Relaxed structures: Zr4CoGa3

In Zr4CoGa3, every Zr atom was replaced by Sc, Ti or Hf. Each began in the structure of Zr4CoGa3, and the atoms and the lattice relaxed within its symmetry.

Zr4CoGa3 (Pmm2), relaxed in PBEsol (VASP):
{"group": "Pmm2", "cell": {"a": 3.719, "b": 3.845, "c": 10.09}, "sites": [["Co", "1a", 0, 0, 0.7444], ["Ga", "1b", 0, 0.5, 0.584], ["Ga", "1c", 0.5, 0, 0.2369], ["Ga", "1d", 0.5, 0.5, 0.0784], ["Zr", "1a", 0, 0, 0.9997], ["Zr", "1b", 0, 0.5, 0.3081], ["Zr", "1c", 0.5, 0, 0.5181], ["Zr", "1d", 0.5, 0.5, 0.7962]]}

Sc4CoGa3 (Pmm2), relaxed in PBEsol (VASP):
{"group": "Pmm2", "cell": {"a": 3.404, "b": 4.147, "c": 10.232}, "sites": [["Co", "1a", 0, 0, 0.7292], ["Ga", "1b", 0, 0.5, 0.5878], ["Ga", "1c", 0.5, 0, 0.2337], ["Ga", "1d", 0.5, 0.5, 0.0815], ["Sc", "1a", 0, 0, 0.9871], ["Sc", "1b", 0, 0.5, 0.3159], ["Sc", "1c", 0.5, 0, 0.5297], ["Sc", "1d", 0.5, 0.5, 0.8007]]}

Ti4CoGa3 (Pmm2), relaxed in PBEsol (VASP):
{"group": "Pmm2", "cell": {"a": 3.057, "b": 3.976, "c": 9.84}, "sites": [["Co", "1a", 0, 0, 0.7483], ["Ga", "1b", 0, 0.5, 0.5874], ["Ga", "1c", 0.5, 0, 0.2364], ["Ga", "1d", 0.5, 0.5, 0.0776], ["Ti", "1a", 0, 0, 0.9794], ["Ti", "1b", 0, 0.5, 0.3236], ["Ti", "1c", 0.5, 0, 0.5086], ["Ti", "1d", 0.5, 0.5, 0.8042]]}

Hf4CoGa3 (Pmm2), relaxed in PBEsol (VASP):
{"group": "Pmm2", "cell": {"a": 3.667, "b": 3.805, "c": 9.977}, "sites": [["Co", "1a", 0, 0, 0.7447], ["Ga", "1b", 0, 0.5, 0.5839], ["Ga", "1c", 0.5, 0, 0.2372], ["Ga", "1d", 0.5, 0.5, 0.0783], ["Hf", "1a", 0, 0, 0.9979], ["Hf", "1b", 0, 0.5, 0.3097], ["Hf", "1c", 0.5, 0, 0.5172], ["Hf", "1d", 0.5, 0.5, 0.7967]]}

Ti4CoGa3 (Pmm2), held on the lattice of Zr4CoGa3, relaxed in r2SCAN (VASP):
{"group": "Pmm2", "cell": {"a": 3.779, "b": 3.846, "c": 10.178}, "sites": [["Co", "1a", 0, 0, 0.7503], ["Ga", "1b", 0, 0.5, 0.5834], ["Ga", "1c", 0.5, 0, 0.2476], ["Ga", "1d", 0.5, 0.5, 0.0725], ["Ti", "1a", 0, 0, 0.9814], ["Ti", "1b", 0, 0.5, 0.3075], ["Ti", "1c", 0.5, 0, 0.5285], ["Ti", "1d", 0.5, 0.5, 0.7945]]}

Ti4CoGa3 (Pmm2), held on the lattice of Zr4CoGa3, relaxed in PBEsol (VASP):
{"group": "Pmm2", "cell": {"a": 3.719, "b": 3.845, "c": 10.09}, "sites": [["Co", "1a", 0, 0, 0.7488], ["Ga", "1b", 0, 0.5, 0.5845], ["Ga", "1c", 0.5, 0, 0.2482], ["Ga", "1d", 0.5, 0.5, 0.0715], ["Ti", "1a", 0, 0, 0.9784], ["Ti", "1b", 0, 0.5, 0.3116], ["Ti", "1c", 0.5, 0, 0.5276], ["Ti", "1d", 0.5, 0.5, 0.7949]]}
